Relaxed structures: HfZrAg2

The outermost plane of Zr on both faces of a (110) film of HfZrAg2 was replaced by Ti, Nb or Lu. The film has 12 atoms in its cell. They relaxed, at the in-plane lattice that an earlier step gave it.

A (110) film of HfZrAg2, about 7 Å thick, relaxed in PBEsol:
12
Lattice="6.5188 0 0 0 4.8413 0 0 0 17.8413" pbc="T T F"
Ag 1.526 0 6.456
Ag 3.086 2.421 6.457
Zr 4.63 0 6.6
Hf 0.059 2.421 6.665
Hf 0.002 0 8.921
Ag 3.022 0 8.921
Ag 1.627 2.421 8.921
Zr 4.623 2.421 8.921
Zr 4.63 0 11.241
Hf 0.059 2.421 11.177
Ag 1.526 0 11.386
Ag 3.086 2.421 11.384

A (110) film of HfZrAg2, about 7 Å thick, with Ti for the outermost Zr, spin-polarized, relaxed in PBEsol:
12
Lattice="6.5188 0 0 0 4.8413 0 0 0 17.9294" pbc="T T F"
Ag 3.142 2.421 6.519
Ag 1.549 0 6.558
Hf 6.48 2.421 6.709
Ti 4.679 0 6.789
Ag 3.037 0 8.965
Hf 6.506 0 8.965
Ag 1.586 2.421 8.965
Zr 4.605 2.421 8.965
Ti 4.679 0 11.14
Hf 6.48 2.421 11.221
Ag 1.549 0 11.372
Ag 3.142 2.421 11.411

A (110) film of HfZrAg2, about 7 Å thick, with Nb for the outermost Zr, relaxed in PBEsol:
12
Lattice="6.5188 0 0 0 4.8413 0 0 0 17.9294" pbc="T T F"
Ag 1.572 0 6.494
Ag 3.123 2.421 6.491
Hf 6.45 2.421 6.677
Nb 4.737 0 6.874
Hf 0.072 0 8.965
Ag 2.955 0 8.965
Ag 1.573 2.421 8.965
Zr 4.551 2.421 8.965
Nb 4.737 0 11.055
Hf 6.45 2.421 11.253
Ag 1.572 0 11.435
Ag 3.123 2.421 11.438

A (110) film of HfZrAg2, about 7 Å thick, with Lu for the outermost Zr, relaxed in PBEsol:
12
Lattice="6.5188 0 0 0 4.8413 0 0 0 17.9294" pbc="T T F"
Ag 1.482 0 6.471
Lu 4.582 0 6.499
Ag 3.053 2.421 6.476
Hf 0.119 2.421 6.791
Ag 3.059 0 8.965
Hf 6.501 0 8.965
Ag 1.692 2.421 8.965
Zr 4.673 2.421 8.965
Hf 0.119 2.421 11.138
Lu 4.582 0 11.43
Ag 1.482 0 11.458
Ag 3.053 2.421 11.453
